Relaxed structures from a DFT study of N on O's site in ZrO2 (P42/nmc)

They can include metastable forms and reference structures, such as a clean host or a free molecule. Learned potentials proposed many of the starting structures, and made any amorphous part.

A periodic cell (NO39Zr20, net moment 1 μB), relaxed in HSE06:
60
Lattice="3.6008 7.2017 -5.2272 3.6008 7.2017 5.2272 7.2017 -3.6008 -5.2272" pbc="T T T"
O 9.911 2.674 -8.106
O 8.11 4.487 -7.558
Zr 6.308 4.487 -6.542
Zr 9.912 4.489 -6.523
O 6.302 2.701 -5.499
O 9.922 2.681 -5.506
O 6.367 6.279 -5.516
O 9.935 6.308 -5.509
O 13.537 9.972 -5.497
O 8.106 0.898 -4.939
O 4.496 4.504 -4.939
O 8.143 4.488 -4.944
O 8.14 8.096 -4.944
O 11.737 8.134 -4.937
Zr 8.081 -0.88 -3.888
Zr 4.498 2.705 -3.91
Zr 8.102 2.699 -3.91
Zr 4.521 6.279 -3.888
Zr 8.099 6.293 -3.935
Zr 11.713 6.306 -3.943
Zr 8.092 9.879 -3.904
Zr 11.714 9.928 -3.905
O 6.287 -0.898 -2.89
O 2.7 2.711 -2.893
O 6.301 2.7 -2.89
O 9.903 2.689 -2.894
O 6.314 6.299 -2.89
O 9.902 6.298 -2.903
O 6.292 9.928 -2.879
O 9.903 9.902 -2.887
O 4.499 0.908 -2.338
O 8.1 0.925 -2.312
O 4.507 4.477 -2.312
O 8.105 4.493 -2.338
O 4.501 8.101 -2.326
O 8.094 8.116 -2.332
O 11.694 8.091 -2.32
O 8.11 11.714 -2.321
Zr 2.664 0.85 -1.36
Zr 9.936 4.551 -1.358
Zr 6.287 0.911 -1.299
Zr 2.693 4.471 -1.299
Zr 6.319 4.492 -1.297
Zr 6.293 8.113 -1.296
Zr 9.895 8.118 -1.315
Zr 6.313 11.732 -1.295
O 2.668 2.632 -0.269
O 6.301 2.7 -0.272
O 6.269 6.296 -0.283
O 9.839 6.326 -0.288
O 6.282 9.919 -0.28
N 0.9 0.899 0.226
O 4.466 4.469 0.289
O 8.061 4.508 0.284
O 4.5 8.102 0.253
O 8.06 8.115 0.283
Zr 4.495 6.296 1.285
Zr 8.102 6.309 1.291
O 6.302 6.305 2.325
O 4.499 8.102 2.801

A periodic cell (NO39Zr20, charge -1), relaxed in HSE06:
60
Lattice="3.6008 7.2017 -5.2272 3.6008 7.2017 5.2272 7.2017 -3.6008 -5.2272" pbc="T T T"
O 9.912 2.701 -8.128
O 8.101 4.487 -7.537
Zr 6.296 4.486 -6.536
Zr 9.903 4.491 -6.535
O 6.301 2.701 -5.501
O 9.924 2.689 -5.515
O 6.373 6.27 -5.511
O 9.908 6.289 -5.516
O 13.423 9.895 -5.518
O 8.11 0.885 -4.947
O 4.488 4.518 -4.947
O 8.136 4.472 -4.921
O 8.136 8.085 -4.908
O 11.677 8.099 -4.928
Zr 8.097 -0.968 -3.961
Zr 4.507 6.369 -3.96
Zr 4.492 2.734 -3.897
Zr 8.112 2.668 -3.896
Zr 8.104 6.27 -3.91
Zr 11.694 6.297 -3.944
Zr 8.095 9.895 -3.924
Zr 11.709 9.91 -3.924
O 6.301 -0.903 -2.897
O 2.68 2.715 -2.902
O 6.301 2.699 -2.902
O 9.922 2.686 -2.901
O 6.303 6.303 -2.895
O 9.912 6.308 -2.89
O 6.291 9.901 -2.902
O 9.902 9.901 -2.893
O 4.501 8.101 -2.352
O 4.493 0.904 -2.313
O 8.092 0.947 -2.306
O 4.513 4.453 -2.307
O 8.11 4.495 -2.311
O 8.104 8.113 -2.31
O 11.705 8.116 -2.322
O 8.101 11.688 -2.322
Zr 2.63 0.888 -1.276
Zr 6.281 0.9 -1.301
Zr 2.716 4.495 -1.312
Zr 6.323 4.502 -1.3
Zr 9.978 4.517 -1.28
Zr 6.302 8.116 -1.31
Zr 9.91 8.119 -1.309
Zr 6.289 11.71 -1.312
O 2.779 2.71 -0.291
O 6.301 2.7 -0.285
O 6.296 6.315 -0.289
O 9.831 6.333 -0.284
O 6.279 9.915 -0.288
N 0.9 0.9 0.182
O 4.5 8.101 0.242
O 4.525 4.505 0.299
O 8.062 4.519 0.32
O 8.063 8.133 0.305
Zr 4.509 6.305 1.285
Zr 8.102 6.335 1.317
O 6.293 6.292 2.336
O 4.504 8.101 2.801

A periodic cell (NO39Zr20, charge +5), relaxed in DD-RSH-CAM:
60
Lattice="3.6008 7.2017 -5.2272 3.6008 7.2017 5.2272 7.2017 -3.6008 -5.2272" pbc="T T T"
O 9.749 2.621 -7.901
O 8.09 4.551 -7.715
Zr 6.284 4.282 -6.686
Zr 9.859 4.561 -6.569
O 6.301 2.597 -5.545
O 9.87 2.791 -5.371
O 10.042 6.311 -5.432
O 13.633 10.009 -5.278
O 5.554 7.177 -5.172
O 8.045 7.936 -5.154
O 4.691 4.582 -5.056
O 7.884 4.655 -5.1
O 11.766 8.212 -5.053
O 8.13 0.927 -4.983
Zr 4.59 2.66 -4.084
Zr 11.767 6.41 -4.054
Zr 8.11 2.827 -3.958
Zr 8.037 9.807 -4.016
Zr 11.685 9.927 -3.894
Zr 8.148 -0.717 -3.778
Zr 8.207 6.281 -3.811
Zr 4.377 6.074 -3.565
O 2.734 2.464 -2.965
O 6.337 2.771 -2.95
O 6.312 9.685 -2.9
O 9.89 9.934 -2.896
O 6.374 -0.942 -2.799
O 9.979 6.064 -2.82
O 6.292 6.219 -2.837
O 9.986 2.902 -2.743
O 4.788 0.903 -2.613
O 7.99 4.497 -2.474
O 8.185 7.986 -2.463
O 8.083 11.692 -2.467
O 8.242 0.907 -2.413
O 4.371 4.429 -2.384
O 4.442 7.943 -2.355
O 11.669 7.957 -2.407
Zr 3.149 1.037 -1.588
Zr 6.462 0.873 -1.323
Zr 6.189 4.448 -1.322
Zr 9.549 4.482 -1.297
Zr 9.914 7.964 -1.313
Zr 6.319 8.077 -1.304
Zr 2.571 4.556 -1.176
Zr 6.445 11.856 -1.237
O 6.171 2.632 -0.303
O 2.695 2.65 -0.252
O 6.361 10.005 -0.318
O 6.263 6.224 -0.204
O 9.865 6.237 -0.151
N 1.1 0.828 -0.141
O 8.013 4.44 0.139
O 8.034 8.055 0.123
O 4.414 4.47 0.19
O 4.644 8.108 0.413
Zr 4.52 6.218 1.225
Zr 8.123 6.294 1.266
O 6.283 6.485 2.513
O 4.528 8.254 3.876

A periodic cell (NO39Zr20, charge +4, net moment 1 μB), relaxed in DD-RSH-CAM:
60
Lattice="3.6008 7.2017 -5.2272 3.6008 7.2017 5.2272 7.2017 -3.6008 -5.2272" pbc="T T T"
O 9.768 2.645 -7.964
O 8.083 4.555 -7.699
Zr 6.279 4.274 -6.677
Zr 9.855 4.545 -6.587
O 6.335 2.584 -5.547
O 10.028 6.278 -5.453
O 9.838 2.789 -5.409
O 13.574 9.919 -5.347
O 4.694 4.541 -5.054
O 7.859 4.658 -5.078
O 5.55 7.197 -5.116
O 8.086 7.941 -5.131
O 8.147 0.897 -4.983
O 11.714 8.169 -5.039
Zr 4.572 2.661 -4.051
Zr 8.103 2.808 -3.954
Zr 11.753 6.395 -4.031
Zr 8.05 9.844 -4.026
Zr 11.686 9.908 -3.926
Zr 8.124 -0.758 -3.815
Zr 8.2 6.277 -3.802
Zr 4.401 6.096 -3.642
O 2.732 2.467 -2.965
O 6.318 2.758 -2.954
O 6.299 9.712 -2.928
O 9.899 9.924 -2.897
O 6.372 -0.949 -2.819
O 9.998 2.877 -2.793
O 9.978 6.092 -2.834
O 6.307 6.184 -2.835
O 4.739 0.875 -2.569
O 8.027 4.463 -2.456
O 8.073 11.646 -2.47
O 8.213 0.918 -2.418
O 4.385 4.451 -2.398
O 8.164 7.998 -2.443
O 11.683 7.974 -2.396
O 4.463 7.937 -2.32
Zr 3.081 1.032 -1.511
Zr 6.424 0.864 -1.315
Zr 6.212 4.469 -1.335
Zr 9.613 4.451 -1.277
Zr 9.911 7.965 -1.317
Zr 6.325 8.081 -1.301
Zr 6.401 11.807 -1.281
Zr 2.598 4.57 -1.213
O 6.194 2.646 -0.308
O 2.842 2.719 -0.296
O 6.335 9.984 -0.332
O 6.322 6.244 -0.209
O 9.823 6.263 -0.163
N 1.052 0.947 -0.027
O 8.041 8.086 0.146
O 8.045 4.436 0.16
O 4.484 4.519 0.186
O 4.644 8.095 0.448
Zr 4.542 6.228 1.257
Zr 8.107 6.309 1.259
O 6.249 6.457 2.521
O 4.507 8.361 3.89

A periodic cell (NO39Zr20, charge +3), relaxed in DD-RSH-CAM:
60
Lattice="3.6008 7.2017 -5.2272 3.6008 7.2017 5.2272 7.2017 -3.6008 -5.2272" pbc="T T T"
O 9.668 2.689 -7.927
O 8.034 4.58 -7.621
Zr 6.253 4.317 -6.564
Zr 9.876 4.501 -6.531
O 6.23 6.326 -5.905
O 6.255 2.622 -5.468
O 9.916 2.733 -5.411
O 9.898 6.316 -5.417
O 13.588 10.014 -5.363
O 8.123 8.119 -5.068
O 4.511 4.459 -4.95
O 8.04 4.527 -5.036
O 8.102 0.986 -4.884
N 5.65 7.092 -4.89
O 11.8 8.127 -4.886
Zr 4.545 2.579 -3.987
Zr 8.315 6.329 -3.981
Zr 8.066 2.81 -3.924
Zr 11.781 6.318 -3.869
Zr 8.061 9.836 -3.925
Zr 11.592 9.95 -3.923
Zr 8.12 -0.706 -3.763
Zr 4.186 6.087 -3.717
O 6.232 6.669 -3.692
O 2.767 2.692 -2.861
O 6.304 -0.872 -2.767
O 6.315 2.749 -2.833
O 9.812 2.798 -2.807
O 9.943 6.263 -2.811
O 6.332 9.887 -2.8
O 9.847 9.899 -2.826
O 4.416 8.055 -2.484
O 4.594 0.944 -2.446
O 7.971 4.69 -2.44
O 8.107 7.994 -2.398
O 8.139 0.837 -2.29
O 4.452 4.59 -2.308
O 11.668 7.982 -2.252
O 8.083 11.808 -2.332
Zr 2.786 1.045 -1.459
Zr 9.769 4.503 -1.415
Zr 6.265 8.172 -1.359
Zr 6.292 0.874 -1.293
Zr 6.243 4.381 -1.253
Zr 9.883 7.964 -1.267
Zr 2.61 4.52 -1.183
Zr 6.363 11.747 -1.211
O 6.121 6.297 -0.734
O 6.323 2.641 -0.188
O 2.537 2.685 -0.18
O 6.351 9.892 -0.224
O 10.126 6.137 -0.15
O 8.009 4.518 0.189
O 8.137 7.987 0.185
O 4.479 4.441 0.303
O 4.487 8.15 0.266
Zr 4.442 6.315 1.285
Zr 8.164 6.257 1.341
O 6.306 6.501 2.002
O 4.478 8.128 3.035

A periodic cell (NO39Zr20, charge +2, net moment 1 μB), relaxed in DD-RSH-CAM:
60
Lattice="3.6008 7.2017 -5.2272 3.6008 7.2017 5.2272 7.2017 -3.6008 -5.2272" pbc="T T T"
O 9.874 2.604 -8.115
O 8.097 4.521 -7.607
Zr 6.256 4.533 -6.572
Zr 9.796 4.571 -6.468
O 6.297 2.707 -5.577
O 9.887 2.765 -5.534
O 6.09 6.368 -5.507
O 9.922 6.365 -5.493
O 13.719 9.956 -5.52
O 8.11 1.066 -5.066
O 4.482 4.344 -5.066
O 8.066 4.611 -5.027
O 8.043 8.136 -5.014
O 11.794 8.136 -5.005
Zr 4.512 2.577 -3.969
Zr 8.088 2.832 -3.97
Zr 8.123 -0.554 -3.895
Zr 4.481 5.967 -3.897
Zr 11.711 6.318 -3.937
Zr 8.07 6.392 -3.913
Zr 8.098 9.92 -3.934
Zr 11.709 9.898 -3.936
N 4.488 8.107 -3.691
O 6.299 2.699 -2.955
O 6.31 -0.86 -2.865
O 2.72 2.653 -2.931
O 9.878 2.772 -2.934
O 6.291 6.29 -2.871
O 9.864 6.28 -2.91
O 9.902 9.919 -2.94
O 6.326 9.99 -2.884
O 4.542 0.918 -2.407
O 8.119 0.95 -2.39
O 4.488 4.463 -2.393
O 8.05 4.494 -2.408
O 11.683 8.043 -2.403
O 8.113 8.099 -2.38
O 8.111 11.773 -2.404
O 4.494 8.106 -2.319
Zr 2.773 0.918 -1.402
Zr 9.823 4.492 -1.408
Zr 6.318 0.924 -1.341
Zr 2.653 4.527 -1.319
Zr 6.281 4.49 -1.335
Zr 6.406 8.049 -1.253
Zr 9.945 8.076 -1.333
Zr 6.345 11.684 -1.315
O 2.469 2.654 -0.294
O 6.294 2.707 -0.314
O 10.101 6.243 -0.274
O 6.264 6.254 -0.273
O 6.302 9.848 -0.304
O 4.395 4.48 0.221
O 8.149 4.482 0.211
O 8.125 8.003 0.199
O 4.489 8.109 0.286
Zr 8.133 6.225 1.319
Zr 4.486 6.296 1.286
O 6.331 6.331 2.311
O 4.5 8.113 3.011

A periodic cell (NO39Zr20, charge +1), relaxed in DD-RSH-CAM:
60
Lattice="3.6008 7.2017 -5.2272 3.6008 7.2017 5.2272 7.2017 -3.6008 -5.2272" pbc="T T T"
O 9.864 2.715 -8.121
O 8.081 4.582 -7.587
Zr 6.306 4.485 -6.545
Zr 9.89 4.509 -6.546
O 6.302 2.701 -5.546
O 9.948 2.669 -5.531
O 6.418 6.231 -5.501
O 9.947 6.315 -5.545
O 13.422 9.874 -5.499
O 8.124 0.908 -4.987
O 4.478 4.494 -4.987
O 8.187 4.466 -4.973
O 8.107 8.076 -4.96
O 11.658 8.133 -4.999
Zr 11.677 6.377 -4.009
Zr 8.105 9.888 -3.951
Zr 11.698 9.917 -3.951
Zr 8.144 -0.873 -3.935
Zr 4.455 2.686 -3.913
Zr 8.148 2.715 -3.915
Zr 8.081 6.236 -3.913
Zr 4.458 6.274 -3.936
O 6.302 2.7 -2.961
O 6.352 -0.866 -2.915
O 2.612 2.497 -2.898
O 9.99 2.903 -2.897
O 9.954 6.091 -2.901
O 6.25 6.267 -2.914
O 6.339 9.889 -2.894
O 9.902 9.901 -2.926
O 4.617 0.899 -2.385
O 8.194 0.998 -2.378
O 4.408 4.404 -2.379
O 7.985 4.503 -2.384
O 8.122 8.019 -2.359
O 11.679 8.061 -2.391
O 8.127 11.743 -2.391
O 4.501 8.103 -2.332
Zr 6.413 0.914 -1.355
Zr 6.188 4.488 -1.355
Zr 2.636 4.489 -1.309
Zr 6.313 8.096 -1.319
Zr 9.898 8.119 -1.318
Zr 6.366 11.715 -1.311
Zr 2.955 0.878 -1.232
Zr 9.648 4.524 -1.232
O 2.785 2.729 -0.273
O 6.303 2.701 -0.333
O 6.259 6.288 -0.317
O 9.788 6.371 -0.273
O 6.258 9.934 -0.303
N 0.902 0.9 0.231
O 4.547 4.471 0.228
O 8.098 4.527 0.267
O 8.018 8.137 0.253
O 4.502 8.102 0.399
Zr 4.525 6.226 1.219
Zr 8.122 6.368 1.315
O 6.248 6.512 2.327
O 4.501 8.104 4.008

A periodic cell (NO39Zr20, net moment 1 μB), relaxed in DD-RSH-CAM:
60
Lattice="3.6008 7.2017 -5.2272 3.6008 7.2017 5.2272 7.2017 -3.6008 -5.2272" pbc="T T T"
O 9.904 2.675 -8.117
O 8.112 4.485 -7.548
Zr 6.311 4.489 -6.545
Zr 9.914 4.49 -6.521
O 6.302 2.701 -5.514
O 9.924 2.684 -5.518
O 6.367 6.283 -5.533
O 9.935 6.307 -5.524
O 13.533 9.967 -5.511
O 8.106 0.904 -4.927
O 4.495 4.497 -4.928
O 8.142 4.489 -4.933
O 8.145 8.096 -4.931
O 11.736 8.132 -4.922
Zr 8.091 -0.862 -3.88
Zr 4.498 2.701 -3.908
Zr 8.105 2.7 -3.908
Zr 4.512 6.263 -3.88
Zr 8.1 6.296 -3.939
Zr 11.708 6.307 -3.946
Zr 8.095 9.88 -3.909
Zr 11.709 9.925 -3.909
O 6.29 -0.894 -2.906
O 2.697 2.711 -2.906
O 6.301 2.7 -2.905
O 9.905 2.69 -2.906
O 6.313 6.295 -2.906
O 9.901 6.292 -2.915
O 6.299 9.928 -2.89
O 9.902 9.902 -2.897
O 4.502 0.908 -2.329
O 8.098 0.926 -2.3
O 4.505 4.476 -2.3
O 8.101 4.493 -2.328
O 4.501 8.102 -2.308
O 8.093 8.118 -2.321
O 11.696 8.088 -2.303
O 8.11 11.717 -2.303
Zr 2.675 0.858 -1.365
Zr 9.928 4.544 -1.366
Zr 6.287 0.911 -1.295
Zr 2.696 4.471 -1.292
Zr 6.315 4.491 -1.294
Zr 6.291 8.114 -1.295
Zr 9.895 8.115 -1.317
Zr 6.307 11.734 -1.292
O 2.672 2.637 -0.284
O 6.302 2.701 -0.287
O 6.27 6.297 -0.297
O 9.839 6.319 -0.305
O 6.281 9.919 -0.29
N 0.901 0.9 0.25
O 4.468 4.472 0.305
O 8.057 4.508 0.296
O 4.5 8.102 0.268
O 8.06 8.114 0.294
Zr 4.495 6.296 1.281
Zr 8.104 6.308 1.29
O 6.302 6.31 2.311
O 4.501 8.102 2.815

A periodic cell (NO39Zr20, charge -1), relaxed in DD-RSH-CAM:
60
Lattice="3.6008 7.2017 -5.2272 3.6008 7.2017 5.2272 7.2017 -3.6008 -5.2272" pbc="T T T"
O 9.908 2.699 -8.14
O 8.105 4.484 -7.523
Zr 6.297 4.487 -6.541
Zr 9.907 4.488 -6.54
O 6.301 2.702 -5.516
O 9.929 2.688 -5.528
O 6.374 6.268 -5.526
O 9.909 6.286 -5.528
O 13.421 9.891 -5.531
O 8.108 0.887 -4.935
O 4.491 4.516 -4.935
O 8.141 4.471 -4.91
O 8.137 8.087 -4.897
O 11.676 8.094 -4.912
Zr 8.095 -0.965 -3.952
Zr 4.506 6.368 -3.952
Zr 4.492 2.733 -3.896
Zr 8.111 2.67 -3.894
Zr 8.101 6.272 -3.911
Zr 11.696 6.294 -3.938
Zr 8.097 9.898 -3.923
Zr 11.71 9.907 -3.925
O 6.294 -0.902 -2.908
O 2.682 2.718 -2.915
O 6.301 2.7 -2.914
O 9.923 2.684 -2.916
O 6.306 6.302 -2.909
O 9.911 6.307 -2.906
O 6.296 9.902 -2.913
O 9.903 9.901 -2.907
O 4.496 0.898 -2.299
O 8.092 0.955 -2.292
O 4.514 4.445 -2.291
O 8.109 4.5 -2.3
O 4.502 8.102 -2.339
O 8.101 8.116 -2.297
O 11.705 8.115 -2.306
O 8.099 11.689 -2.307
Zr 2.63 0.888 -1.28
Zr 6.283 0.9 -1.3
Zr 2.715 4.495 -1.316
Zr 6.326 4.505 -1.299
Zr 9.972 4.514 -1.28
Zr 6.3 8.113 -1.311
Zr 9.908 8.119 -1.312
Zr 6.287 11.712 -1.313
O 2.782 2.713 -0.303
O 6.301 2.701 -0.298
O 6.293 6.318 -0.301
O 9.829 6.336 -0.299
O 6.275 9.914 -0.303
N 0.899 0.902 0.189
O 4.525 4.509 0.314
O 8.061 4.515 0.333
O 4.499 8.103 0.253
O 8.061 8.133 0.318
Zr 4.512 6.311 1.289
Zr 8.1 6.331 1.313
O 6.294 6.291 2.322
O 4.501 8.102 2.817

A periodic cell (NO39Zr20, charge +2, atomic moments summing to 0.7 μB), relaxed in r2SCAN:
60
Lattice="3.6008 7.2017 -5.2272 3.6008 7.2017 5.2272 7.2017 -3.6008 -5.2272" pbc="T T T"
O 9.841 2.72 -8.079
O 8.066 4.592 -7.64
Zr 6.304 4.51 -6.548
Zr 9.888 4.51 -6.55
O 6.286 2.701 -5.524
O 9.925 2.66 -5.504
O 6.381 6.277 -5.471
O 9.943 6.323 -5.519
O 13.474 9.915 -5.454
O 8.094 0.907 -5.021
O 4.49 4.499 -5.021
O 8.16 4.481 -5.043
O 8.161 8.091 -5.021
O 11.695 8.148 -5.047
Zr 4.469 2.66 -3.962
Zr 8.127 2.738 -3.953
Zr 11.687 6.383 -4.018
Zr 8.149 -0.805 -3.869
Zr 4.437 6.204 -3.858
Zr 8.084 6.257 -3.935
Zr 8.114 9.879 -3.94
Zr 11.677 9.922 -3.945
O 6.348 -0.905 -2.889
O 2.627 2.487 -2.872
O 6.296 2.696 -2.934
O 9.964 2.899 -2.865
O 9.96 6.072 -2.883
O 6.243 6.29 -2.892
O 6.346 9.865 -2.859
O 9.895 9.895 -2.892
O 4.653 0.885 -2.48
O 7.941 4.508 -2.478
O 8.201 0.931 -2.44
O 4.391 4.458 -2.439
O 8.126 7.996 -2.414
O 11.67 8.05 -2.431
O 4.494 8.091 -2.359
O 8.122 11.743 -2.433
Zr 6.42 0.915 -1.357
Zr 6.174 4.484 -1.357
Zr 3.031 0.881 -1.287
Zr 2.61 4.463 -1.304
Zr 9.562 4.521 -1.285
Zr 6.305 8.089 -1.326
Zr 9.888 8.096 -1.318
Zr 6.38 11.741 -1.302
O 6.304 2.699 -0.309
O 6.238 6.275 -0.294
O 6.273 9.936 -0.282
O 2.703 2.686 -0.231
O 9.83 6.323 -0.24
O 4.497 4.443 0.18
O 8.03 4.516 0.208
O 8.032 8.109 0.184
O 0.896 0.893 0.268
O 4.49 8.1 0.375
Zr 4.506 6.212 1.205
Zr 8.112 6.341 1.298
O 6.235 6.514 2.347
N 4.496 8.087 4.112
